Crystal record: Sn5Ge3C2 (Cm)

This crystal was modelled from Sn5Ge3Si2 (Cm; itself made from Sn by substitution) by replacing Si by C.

How was it computed?
GPAW relaxed the cell in PBE, with GPAW's PBE PAW data sets, plane waves to 550 eV, Gaussian smearing of 0.1 eV. A copy was also relaxed with the machine-learned potential PET-MAD-S 1.6.

Computing times, on virtual CPUs of a shared server
Method | k-points | One run
PBE (GPAW) | 7×7×7 | 7.4 min on 8 CPUs
PET-MAD-S 1.6 | n/a | under 1 s on 1 CPU
One run is the wall time to compute the 10-atom cell from scratch, at fixed geometry with those k-points, plus any analysis of its bands, orbitals and charges, which differs between methods.

The density of states is a broadened average over interpolated bands, and can be 20% or more from the value at the Fermi level itself. The orbitals' densities at the program's own Fermi level add up to more than the PBE density of states. Two such values in three are over 10% too low, and some by half. The formation energy's elemental references include diamond-cubic C.

Where are the atoms?
The crystal is monoclinic (Cm). Its primitive cell in POSCAR format:
Sn5Ge3C2
1.0
0 -3.9914 0
-6.6673 1.9957 -0.0033
-1.8213 1.9957 -8.8925
C Ge Sn
2 3 5
Direct
0.8118 0.9267 0.6969
0.5974 0.3054 0.8894
0.8064 0.1194 0.4934
0.006 0.4743 0.5378
0.1573 0.3181 0.9965
0.2089 0.1204 0.2974
0.4079 0.0071 0.8088
0.3743 0.6846 0.064
0.9919 0.7117 0.2721
0.638 0.5823 0.6938

What does the calculation predict?
Method | Formation energy (eV/atom) | Volume per atom (Å³) | Bulk modulus (GPa) | Density of states at E_F (states/eV per atom)
PBE | 0.538 | 23.66 | n/a | 0.12
PET-MAD-S 1.6 | 0.560 | 22.74 | 65 | n/a

It has no band gap in PBE.

What is known of its stability?
At 0 K, PET-MAD-S 1.6 finds a vibration that is very soft or unstable. In PBE it is unstable against its elements.